Monoclinic In6BiSbTe4 from first principles

In6BiSbTe4 was modelled from In3SbTe2 (P-3m1) by replacing 50% of the Sb by Bi in an ordered pattern.

How was it computed?
PBEsol: plane-wave DFT (our DFT code), gave the structure
PET-OMAD-S: machine-learned potential, relaxed for itself
OFR2: meta-GGA DFT (VASP), relaxed for itself
r2SCAN: meta-GGA DFT (our DFT code), relaxed for itself

Computing times, on virtual CPUs of a shared AMD EPYC server
Method | k-points | One run
PBEsol (our DFT code) | 10×10×10 | 2.7 min on 4 CPUs
OFR2 (VASP) | 10×10×10 | not given
r2SCAN (our DFT code) | 10×10×10 | 3.7 min on 6 CPUs
PET-OMAD-S | n/a | under 1 s on 1 CPU
One run is the wall time to compute the 12-atom cell from scratch, at fixed geometry with those k-points, plus any analysis of its bands, orbitals and charges, which differs between methods.

OFR2 is an orbital-free form of r2SCAN, made for metals, which takes the density's Laplacian in place of the kinetic energy density. The density of states is a broadened average over interpolated bands, and can be 20% or more from the value at the Fermi level itself.

What does the calculation predict?
Formation energy (eV/atom): PBEsol gives −0.193, PET-OMAD-S gives −0.185, OFR2 gives −0.261, r2SCAN gives −0.283
Volume per atom (Å³): PBEsol gives 28.93, PET-OMAD-S gives 28.81, OFR2 gives 28.90, r2SCAN gives 29.84
Bulk modulus (GPa): PET-OMAD-S gives 46
Density of states within 0.4 eV of E_F (states/eV per atom): PBEsol gives 0.35, OFR2 gives 0.33, r2SCAN gives 0.32

It has no band gap in PBEsol.

What is known of its stability?
At 0 K, PBEsol finds no imaginary vibration at the zone centre.

Where are the atoms?
The crystal is monoclinic, C2/m (No. 12), with a = 22.562 Å, b = 4.334 Å, c = 7.529 Å, β = 109.4°. Its sites are In 4i (0.2490, 0, 0.244), 4i (0.0790, 0, 0.739), 4i (0.5813, 0, 0.256); Bi 2a (0, 0, 0); Sb 2d (0, 1/2, 1/2); Te 4i (0.1665, 0, 0.501), 4i (0.3351, 0, 0.002).